Crystal record: InPd4NiSn2 (Amm2)

This crystal was built from AuCu4NiSn2 (Amm2; itself made from Cu3Sn by substitution) by replacing Cu by Pd, then replacing Au by In.

Method
PBEsol: plane-wave DFT (VASP), gave the structure
MACE-MPA-0: machine-learned potential, relaxed for itself

Computing times, on virtual CPUs of a shared AMD EPYC server
Method | k-points | One run
PBEsol (VASP) | 8×8×8 | 2.4 min on 4 CPUs
r2SCAN (VASP) | 8×8×8 | 3.5 min on 12 CPUs
MACE-MPA-0 | n/a | under 1 s on 1 CPU
One run is the wall time to compute the 8-atom cell from scratch, at fixed geometry with those k-points, plus any analysis of its bands, orbitals and charges, which differs between methods.

The cell's proportions changed by 49% as it relaxed. The properties listed below are for a state with no moment on Ni. The density of states is a broadened average over interpolated bands, and can be 20% or more from the value at the Fermi level itself.

Properties
Formation energy (eV/atom): PBEsol gives −0.433, MACE-MPA-0 gives −0.420
Volume per atom (Å³): PBEsol gives 16.21, MACE-MPA-0 gives 16.91
Bulk modulus (GPa): MACE-MPA-0 gives 116
Density of states at E_F (states/eV per atom): PBEsol gives 0.51

It has no band gap in PBEsol.

Stability
At 0 K, MACE-MPA-0 finds no imaginary vibration in a supercell of 64 atoms.

Structure
data_InPd4NiSn2
_symmetry_space_group_name_H-M 'Amm2'
_symmetry_Int_Tables_number 38
_cell_length_a 4.243
_cell_length_b 7.326
_cell_length_c 8.341
_cell_angle_alpha 90
_cell_angle_beta 90
_cell_angle_gamma 90
loop_
_atom_site_label
_atom_site_fract_x
_atom_site_fract_y
_atom_site_fract_z
Ni1 0.5 0 0.125
Pd1 0.5 0.2441 0.3766
Pd2 0 0.2923 0.123
Sn1 0.5 0 0.6323
Sn2 0 0 0.3214
In1 0 0 0.9222